Monoclinic MnFeCo2Ge2 from first principles

This crystal was derived from MnCoGe (Pnma) by making a 2 + 2 superlattice of Mn and Fe (010) planes.

How was it computed?
We optimised the atoms and lattice with plane-wave r2SCAN in VASP, keeping the symmetry. For comparison we relaxed it with PBEsol (VASP) and the machine-learned potential MACE-MPA-0.

Computing times, on virtual CPUs of a shared Intel Xeon server
Method | k-points | One run
r2SCAN (VASP) | 5×4×4 | not given
PBEsol (VASP) | 5×4×4 | not given
MACE-MPA-0 | n/a | under 1 s on 1 CPU
PBEsol+DMFT (w2dynamics) | 6×6×6 | 30 min on 16 CPUs
One run is the wall time to compute the 24-atom cell from scratch, at fixed geometry with those k-points, plus any analysis of its bands, orbitals and charges, which differs between methods. DMFT's k-points and times are for primitive cells, which can have fewer atoms, and one run covers its bands and all the iterations of its loop.

r2SCAN tends to overstate a metal's moments. The formation energy's elemental references include antiferromagnetic fcc Mn. Optical values are for the mean permittivity over polarisations, from direct transitions, broadened by 0.1 eV or more, and lack excitons, local fields and phonons. They have a k-mesh of their own (8×6×6), which can leave them a few per cent off. Free electrons have Gaussian fillings of 0.2 eV here, and an assumed damping of 0.1 eV. In tests on known metals, the reflectance of orange or red light was typically 5 points off, but up to 30 in coloured ones such as copper and gold. In tests on known crystals, the index and extinction at 193 nm were typically 0.1 off, and at times 0.6. The density of states is a broadened average over interpolated bands, and can be 20% or more from the value at the Fermi level itself. The spins were started parallel, and another order may lie lower.

Where are the atoms?
Monoclinic, P21/c (No. 14), with a = 7.424 Å, b = 6.952 Å, c = 5.897 Å, β = 90.1°
Fe 4e (0.624, 0.193, 0.026)
Mn 4e (0.125, 0.193, 0.027)
Co 4e (0.377, 0.065, 0.354), 4e (0.127, 0.561, 0.159)
Ge 4e (0.379, 0.382, 0.245), 4e (0.129, 0.882, 0.265)

What does the calculation predict?
Property | r2SCAN | PBEsol | MACE-MPA-0
Formation energy (eV/atom) | −0.126 | −0.186 | −0.163
Spin moment per atom (μB) | 1.21 | 1.00 | n/a
Volume per atom (Å³) | 12.68 | 12.05 | 12.75
Reflectance at 589 nm (%) | 55.6 | 57.4 | n/a
Refractive index at 589 nm | 3.06 | 3.02 | n/a
Extinction coefficient at 193 nm | 2.00 | 2.27 | n/a
Density of states within 0.4 eV of E_F (states/eV per atom) | 0.53 | 0.80 | n/a

It has no band gap in r2SCAN, and the states at the Fermi level are mainly Co d and Fe d. Dynamical mean-field theory (PBEsol+DMFT in w2dynamics; U = 7.3 eV and J = 0.88 eV on Co d; U = 6.6 eV and J = 0.82 eV on Fe d; U = 6 eV and J = 0.76 eV on Mn d) describes the paramagnet at 600 K. Such results depend on U and J. The paramagnet is a bad metal, in which d electrons of Mn scatter too strongly to form quasiparticles, so it has no mass enhancement. It has unscreened d moments of up to 3.2 μB.

What is known of its stability?
At 0 K, MACE-MPA-0 finds it unstable against strain.